Relaxed structures: InTe

Biaxial strain was applied to InTe in the (100) plane. Positive strain is tensile. The atoms and the rest of the lattice relaxed, so that the only stress is the imposed one.

InTe (I4/mcm), relaxed in r2SCAN (our DFT code):
{"group": "I4/mcm", "cell": {"a": 8.599, "c": 7.208}, "sites": [["In", "4a", 0, 0, 0.25], ["In", "4b", 0, 0.5, 0.25], ["Te", "8h", 0.1795, 0.3205, 0.5]]}

InTe (I4/mcm), relaxed in LDA (our DFT code):
{"group": "I4/mcm", "cell": {"a": 8.223, "c": 6.974}, "sites": [["In", "4a", 0, 0, 0.25], ["In", "4b", 0, 0.5, 0.25], ["Te", "8h", 0.189, 0.311, 0.5]]}

InTe (I4/mcm), relaxed in BEEF-vdW (VASP):
{"group": "I4/mcm", "cell": {"a": 8.77, "c": 7.34}, "sites": [["In", "4a", 0, 0, 0.25], ["In", "4b", 0, 0.5, 0.25], ["Te", "8h", 0.179, 0.321, 0.5]]}

InTe (I4/mcm), relaxed in r2SCAN+SOC (our DFT code):
{"group": "I4/mcm", "cell": {"a": 8.597, "c": 7.213}, "sites": [["In", "4a", 0, 0, 0.25], ["In", "4b", 0, 0.5, 0.25], ["Te", "8h", 0.1796, 0.3204, 0.5]]}

InTe (I4/mcm), relaxed in r2SCANh (our DFT code):
{"group": "I4/mcm", "cell": {"a": 8.594, "c": 7.201}, "sites": [["In", "4a", 0, 0, 0.25], ["In", "4b", 0, 0.5, 0.25], ["Te", "8h", 0.1786, 0.3214, 0.5]]}

InTe (I4/mcm), -0.8% biaxial strain in the (100) plane, relaxed in r2SCAN (our DFT code):
{"group": "Ibam", "cell": {"a": 8.531, "b": 8.655, "c": 7.151}, "sites": [["In", "4a", 0, 0, 0.25], ["In", "4b", 0, 0.5, 0.25], ["Te", "8j", 0.1808, 0.3205, 0]]}

InTe (I4/mcm), -0.8% biaxial strain in the (100) plane, relaxed in PBEsol (VASP):
{"group": "Ibam", "cell": {"a": 8.257, "b": 8.374, "c": 6.998}, "sites": [["In", "4a", 0, 0, 0.25], ["In", "4b", 0, 0.5, 0.25], ["Te", "8j", 0.1894, 0.3115, 0]]}

InTe (I4/mcm), -0.8% biaxial strain in the (100) plane, relaxed in BEEF-vdW (VASP):
{"group": "Ibam", "cell": {"a": 8.7, "b": 8.83, "c": 7.281}, "sites": [["In", "4a", 0, 0, 0.25], ["In", "4b", 0, 0.5, 0.25], ["Te", "8j", 0.1803, 0.321, 0]]}

InTe (I4/mcm), -0.8% biaxial strain in the (100) plane, relaxed in r2SCAN+SOC (our DFT code):
{"group": "Ibam", "cell": {"a": 8.528, "b": 8.655, "c": 7.155}, "sites": [["In", "4a", 0, 0, 0.25], ["In", "4b", 0, 0.5, 0.25], ["Te", "8j", 0.181, 0.3204, 0]]}

InTe (I4/mcm), -0.8% biaxial strain in the (100) plane, relaxed in r2SCANh (our DFT code):
{"group": "Ibam", "cell": {"a": 8.527, "b": 8.651, "c": 7.141}, "sites": [["In", "4a", 0, 0, 0.25], ["In", "4b", 0, 0.5, 0.25], ["Te", "8j", 0.18, 0.3213, 0]]}

InTe (I4/mcm), -0.8% biaxial strain in the (100) plane, relaxed in HSE06 (our DFT code):
{"group": "Ibam", "cell": {"a": 8.514, "b": 8.625, "c": 7.126}, "sites": [["In", "4a", 0, 0, 0.25], ["In", "4b", 0, 0.5, 0.25], ["Te", "8j", 0.1807, 0.3203, 0]]}

InTe (I4/mcm), -1.6% biaxial strain in the (100) plane, relaxed in r2SCAN (our DFT code):
{"group": "Ibam", "cell": {"a": 8.462, "b": 8.714, "c": 7.093}, "sites": [["In", "4a", 0, 0, 0.25], ["In", "4b", 0, 0.5, 0.25], ["Te", "8j", 0.1821, 0.3204, 0]]}

InTe (I4/mcm), -1.6% biaxial strain in the (100) plane, relaxed in PBEsol (VASP):
{"group": "Ibam", "cell": {"a": 8.19, "b": 8.429, "c": 6.942}, "sites": [["In", "4a", 0, 0, 0.25], ["In", "4b", 0, 0.5, 0.25], ["Te", "8j", 0.1905, 0.3112, 0]]}

InTe (I4/mcm), -1.6% biaxial strain in the (100) plane, relaxed in BEEF-vdW (VASP):
{"group": "Ibam", "cell": {"a": 8.63, "b": 8.893, "c": 7.223}, "sites": [["In", "4a", 0, 0, 0.25], ["In", "4b", 0, 0.5, 0.25], ["Te", "8j", 0.1816, 0.3209, 0]]}

InTe (I4/mcm), -1.6% biaxial strain in the (100) plane, relaxed in r2SCAN+SOC (our DFT code):
{"group": "Ibam", "cell": {"a": 8.459, "b": 8.717, "c": 7.098}, "sites": [["In", "4a", 0, 0, 0.25], ["In", "4b", 0, 0.5, 0.25], ["Te", "8j", 0.1823, 0.3203, 0]]}

InTe (I4/mcm), -1.6% biaxial strain in the (100) plane, relaxed in r2SCANh (our DFT code):
{"group": "Ibam", "cell": {"a": 8.459, "b": 8.71, "c": 7.083}, "sites": [["In", "4a", 0, 0, 0.25], ["In", "4b", 0, 0.5, 0.25], ["Te", "8j", 0.1812, 0.3212, 0]]}

InTe (I4/mcm), -1.6% biaxial strain in the (100) plane, relaxed in HSE06 (our DFT code):
{"group": "Ibam", "cell": {"a": 8.445, "b": 8.678, "c": 7.068}, "sites": [["In", "4a", 0, 0, 0.25], ["In", "4b", 0, 0.5, 0.25], ["Te", "8j", 0.1819, 0.32, 0]]}

InTe (I4/mcm), -2.4% biaxial strain in the (100) plane, relaxed in r2SCAN (our DFT code):
{"group": "Ibam", "cell": {"a": 8.393, "b": 8.787, "c": 7.035}, "sites": [["In", "4a", 0, 0, 0.25], ["In", "4b", 0, 0.5, 0.25], ["Te", "8j", 0.1834, 0.3205, 0]]}

InTe (I4/mcm), -2.4% biaxial strain in the (100) plane, relaxed in PBEsol (VASP):
{"group": "Ibam", "cell": {"a": 8.123, "b": 8.488, "c": 6.886}, "sites": [["In", "4a", 0, 0, 0.25], ["In", "4b", 0, 0.5, 0.25], ["Te", "8j", 0.1915, 0.3109, 0]]}

InTe (I4/mcm), -2.4% biaxial strain in the (100) plane, relaxed in LDA (our DFT code):
{"group": "Ibam", "cell": {"a": 8.025, "b": 8.392, "c": 6.807}, "sites": [["In", "4a", 0, 0, 0.25], ["In", "4b", 0, 0.5, 0.25], ["Te", "8j", 0.1923, 0.3103, 0]]}

InTe (I4/mcm), -2.4% biaxial strain in the (100) plane, relaxed in BEEF-vdW (VASP):
{"group": "Ibam", "cell": {"a": 8.559, "b": 8.96, "c": 7.164}, "sites": [["In", "4a", 0, 0, 0.25], ["In", "4b", 0, 0.5, 0.25], ["Te", "8j", 0.1827, 0.3208, 0]]}

InTe (I4/mcm), -2.4% biaxial strain in the (100) plane, relaxed in r2SCAN+SOC (our DFT code):
{"group": "Ibam", "cell": {"a": 8.39, "b": 8.785, "c": 7.04}, "sites": [["In", "4a", 0, 0, 0.25], ["In", "4b", 0, 0.5, 0.25], ["Te", "8j", 0.1835, 0.3203, 0]]}

InTe (I4/mcm), -2.4% biaxial strain in the (100) plane, relaxed in r2SCANh (our DFT code):
{"group": "Ibam", "cell": {"a": 8.39, "b": 8.773, "c": 7.025}, "sites": [["In", "4a", 0, 0, 0.25], ["In", "4b", 0, 0.5, 0.25], ["Te", "8j", 0.1824, 0.3211, 0]]}

InTe (I4/mcm), -2.4% biaxial strain in the (100) plane, relaxed in HSE06 (our DFT code):
{"group": "Ibam", "cell": {"a": 8.376, "b": 8.736, "c": 7.011}, "sites": [["In", "4a", 0, 0, 0.25], ["In", "4b", 0, 0.5, 0.25], ["Te", "8j", 0.183, 0.3197, 0]]}

InTe (I4/mcm), -2.4% biaxial strain in the (100) plane, other dimensions held, relaxed in r2SCAN (our DFT code):
{"group": "Ibam", "cell": {"a": 8.393, "b": 8.6, "c": 7.035}, "sites": [["In", "4a", 0, 0, 0.25], ["In", "4b", 0, 0.5, 0.25], ["Te", "8j", 0.1839, 0.318, 0]]}

InTe (I4/mcm), -2.4% biaxial strain in the (100) plane, other dimensions held, relaxed in PBEsol (VASP):
{"group": "Ibam", "cell": {"a": 8.123, "b": 8.323, "c": 6.886}, "sites": [["In", "4a", 0, 0, 0.25], ["In", "4b", 0, 0.5, 0.25], ["Te", "8j", 0.1925, 0.3087, 0]]}

InTe (I4/mcm), -2.4% biaxial strain in the (100) plane, other dimensions held, relaxed in BEEF-vdW (VASP):
{"group": "Ibam", "cell": {"a": 8.559, "b": 8.77, "c": 7.164}, "sites": [["In", "4a", 0, 0, 0.25], ["In", "4b", 0, 0.5, 0.25], ["Te", "8j", 0.1834, 0.3183, 0]]}

InTe (I4/mcm), -2.4% biaxial strain in the (100) plane, other dimensions held, relaxed in r2SCAN+SOC (our DFT code):
{"group": "Ibam", "cell": {"a": 8.39, "b": 8.597, "c": 7.04}, "sites": [["In", "4a", 0, 0, 0.25], ["In", "4b", 0, 0.5, 0.25], ["Te", "8j", 0.1842, 0.3177, 0]]}

InTe (I4/mcm), -2.4% biaxial strain in the (100) plane, other dimensions held, relaxed in r2SCANh (our DFT code):
{"group": "Ibam", "cell": {"a": 8.39, "b": 8.596, "c": 7.025}, "sites": [["In", "4a", 0, 0, 0.25], ["In", "4b", 0, 0.5, 0.25], ["Te", "8j", 0.1831, 0.3187, 0]]}

InTe (I4/mcm), -2.4% biaxial strain in the (100) plane, other dimensions held, relaxed in HSE06 (our DFT code):
{"group": "Ibam", "cell": {"a": 8.376, "b": 8.582, "c": 7.011}, "sites": [["In", "4a", 0, 0, 0.25], ["In", "4b", 0, 0.5, 0.25], ["Te", "8j", 0.1838, 0.3176, 0]]}
